Relaxed structures: GaF3

In GaF3, one Ga atom in 8 was replaced by Fe or Cd. All runs used one cell of 32 atoms, in which the atoms and the lattice relaxed.

Fe substituting for Ga in GaF3 (R-3c), 1 in 8, spin-polarized, relaxed in PBE (GPAW):
{"group": "R-3", "cell": {"a": 10.25, "c": 13.408}, "sites": [["F", "18f", 0.0009, 0.1941, 0.7494], ["F", "18f", 0.0011, 0.3068, 0.2488], ["F", "18f", 0.027, 0.168, 0.4158], ["F", "18f", 0.028, 0.8611, 0.9168], ["Fe", "3b", 0, 0, 0.5], ["Ga", "3a", 0, 0, 0], ["Ga", "9d", 0, 0.5, 0.5], ["Ga", "9e", 0, 0.5, 0]]}

Cd substituting for Ga in GaF3 (R-3c), 1 in 8, spin-polarized, relaxed in PBE (GPAW):
{"group": "R-3", "cell": {"a": 10.259, "c": 13.591}, "sites": [["Cd", "3b", 0, 0, 0.5], ["F", "18f", 0.0043, 0.195, 0.7475], ["F", "18f", 0.0082, 0.3116, 0.2428], ["F", "18f", 0.0114, 0.1748, 0.4075], ["F", "18f", 0.033, 0.8649, 0.9179], ["Ga", "3a", 0, 0, 0], ["Ga", "9d", 0, 0.5, 0.5], ["Ga", "9e", 0, 0.5, 0]]}
